RbFe4O5F (C2/m)

The starting structure is that of KNb4O5F (P4/mmm), with Nb replaced by Fe, and K replaced by Rb.

Method
VASP relaxed the atoms and the lattice in PBE+U, with PBE PAW potentials (O, F, Fe_pv, Rb_sv), a 520 eV cutoff, Gaussian smearing of 0.05 eV, U = 5.3 eV on Fe d and 4×4×3 k-points along the computed cell's own vectors. r2SCAN was run once at that geometry, with no U, from the same starting spins. The spins are collinear and spin–orbit coupling is left out, so no moment has an orbital part. An atom's moment is the part within a sphere round it, so the atoms' moments needn't add up to the cell's. In a test, such moments on V to Ni lay typically 0.2 to 0.4 μB from measured ordered moments. In a test, a search of spin orders like the one below ended with antiparallel spins for three in four known antiferromagnets, and with parallel ones for seven in eight ferromagnets.

Computing times, on virtual CPUs of a shared Intel Xeon server
Method | k-points | Work | Runs | Total CPU time
PBE+U (VASP) | 4×4×3 | 1 cell of 22 atoms, relaxed | 10 | 7.4 h
r2SCAN (VASP) | 4×4×3 | 1 cell of 22 atoms, fixed geometry | 1 | 85 min
A total includes any relaxation, mostly from another method's geometry, and further runs for band edges, spin states, other properties or references, whose cells and meshes can differ.

The relaxed crystal lies within 0.1 Å of the higher symmetry P4/mmm. In a test of crystals so near a higher symmetry, about one in twenty had stopped over 1 meV per atom short of its minimum. In a metal, r2SCAN tends to overstate moments. The PBE+U formation energy is against the pure elements, each relaxed by the same method but with no U on Fe. It includes the fitted corrections of Wang et al. (2021) that the Materials Project uses: −0.687 eV for each O, −0.462 eV for each F and −2.256 eV for each Fe. In a test on known compounds, such values lay typically 0.05 eV per atom from measured enthalpies, and over 0.18 in one case of ten. It doesn't show whether the crystal is stable against other compounds.

Structure
The crystal is monoclinic (C2/m). Its 22-atom cell in POSCAR format:
RbFe4O5F
1.0
-3.9966 -3.9966 0.0175
-4.011 4.011 0
0.0187 0.0187 -8.6352
O F Fe Rb
10 2 8 2
Direct
0.7543 0.2516 0.7673
0.7457 0.2484 0.2327
0.7543 0.7484 0.7673
0 0 0
0.7457 0.7516 0.2327
0.2543 0.7516 0.7673
0.2457 0.7484 0.2327
0.2543 0.2484 0.7673
0.5 0.5 0
0.2457 0.2516 0.2327
0.5 0 0.5
0 0.5 0.5
0.4961 0 0.738
0.5039 0 0.262
0.75 0.75 0
0.75 0.25 0
0.9961 0.5 0.738
0.0039 0.5 0.262
0.25 0.25 0
0.25 0.75 0
0 0 0.5
0.5 0.5 0.5

Spin moments in μB, in the same order of atoms:
PBE+U: 0.02 0.02 0.02 0.00 0.02 −0.02 −0.02 −0.02 0.00 −0.02 0.00 0.00 4.15 −4.15 3.70 3.70 −4.15 4.15 −3.70 −3.70 0.00 0.00
r2SCAN: 0.05 0.05 0.05 0.00 0.05 −0.05 −0.05 −0.05 0.00 −0.05 0.00 0.00 3.85 −3.85 3.57 3.57 −3.85 3.85 −3.57 −3.57 0.00 0.00

Results
Net spin moment of the 22-atom cell: PBE+U gives 0.00 μB, r2SCAN gives 0.00 μB
Formation energy: PBE+U gives −1.496 eV/atom
Volume: PBE+U gives 12.58 Å³ per atom

In PBE+U the state given has antiparallel spins that cancel, and no gap or one of under 0.1 eV. Its spins started with sizes of 5 μB on Fe. The cell was doubled to hold this order. The crystal was first relaxed from a start with parallel spins, and two other patterns of signs were then tried at that geometry. The lower lay 268 meV per atom of Fe below the first state, so it was relaxed in its turn and is the one given. The first had parallel spins, with a net moment of 35.37 μB for this cell. An order that wasn't tried may lie lower. The relaxation kept the symmetry of the atoms and their starting spins. Any distortions of under 0.02 Å were then averaged out. The crystal started in the space group P4/mmm and ended in C2/m. That change may belong to this one state at 0 K, and need not be seen in a sample.